Ca2ZnPtN (P4/mmm)

Ca2ZnPtN was modelled from Ca2CoPtN (P4/mmm) by replacing Co by Zn.

The geometry is from PBEsol (our DFT code, 420 eV cutoff) under symmetry constraints. Values from the hybrid HSE06 (our DFT code) follow a separate relaxation.

Computing times, on virtual CPUs of a shared AMD EPYC server
Method | k-points | One run
PBEsol (our DFT code) | 8×8×12 | 29 s on 1 CPU
r2SCAN (our DFT code) | 8×8×12 | 29 s on 1 CPU
mBEEF (VASP) | 8×8×12 | not given
HSE06 (our DFT code) | 7×7×10 | 44 s on 4 CPUs
One run is the wall time to compute the 5-atom cell from scratch, at fixed geometry with those k-points, plus any analysis of its bands, orbitals and charges, which differs between methods.

A machine-learned potential finds that this structure, once disturbed, distorts and gains at least 23 meV per atom. The plasma energy is the unscreened one, from the bands' slopes on the Fermi surface, which was sampled on a fine grid of its own, and not on the k-mesh. It is not the plasmon's energy, which is shifted by transitions between bands. Among metals that have been measured, Drude fits to optical data mostly come within 10% of such values for simple and noble metals. They are up to about 40% lower for transition metals and their compounds, and lower still for strongly correlated ones. The mean over directions is a root mean square. Spin-orbit coupling can matter with Pt: in tests on metals with 5d elements, it lowered the plasma energy by 5% typically and 17% at most. The product ρλ of resistivity and mean free path follows from the Fermi surface alone, which was sampled on a fine grid of its own, and not on the k-mesh. It assumes one mean free path λ for all electrons, and gives neither ρ nor λ by itself. The smaller it is, the less resistivity a thin film's or wire's surfaces add. As a guide to real films it is rough: among metals that have been measured, fits to resistivity against thickness match it for some, and are larger for most, at times tenfold. The mean over directions is a harmonic one. Spin-orbit coupling can matter with Pt: in tests on W and Pt, it raised ρλ by 10 to 25%. HSE06 tends to make a metal's bands too wide and its moments too large, so a GGA is often nearer to measurement.

The crystal is tetragonal (P4/mmm). Its primitive cell in fractional coordinates:
a, b, c = 4.821, 4.821, 3.796 Å; α, β, γ = 90°, 90°, 90°
N 0 0 0.5
Ca 0 0.5 0.5
Ca 0.5 0 0.5
Zn 0 0 0
Pt 0.5 0.5 0

At 0 K, PBEsol finds no imaginary vibration at the zone centre, though the machine-learned potential PET-OMat-S finds it unstable, with imaginary vibration in a supercell of 80 atoms (down to 30i cm⁻¹).

Property | Method and value
Formation energy (eV/atom) | PBEsol gives −0.618, HSE06 gives −0.597
Volume per atom (Å³) | PBEsol gives 17.64, HSE06 gives 18.42
Drude plasma energy (mean over directions), in eV | PBEsol gives 4.43
Resistivity times mean free path, ρλ (mean over directions), in 10⁻¹⁶ Ω m² | PBEsol gives 14.4

It has no band gap in PBEsol. It has none in HSE06 either. OptB88-vdW in the program VASP disagrees on the formation energy, giving −0.788 eV/atom.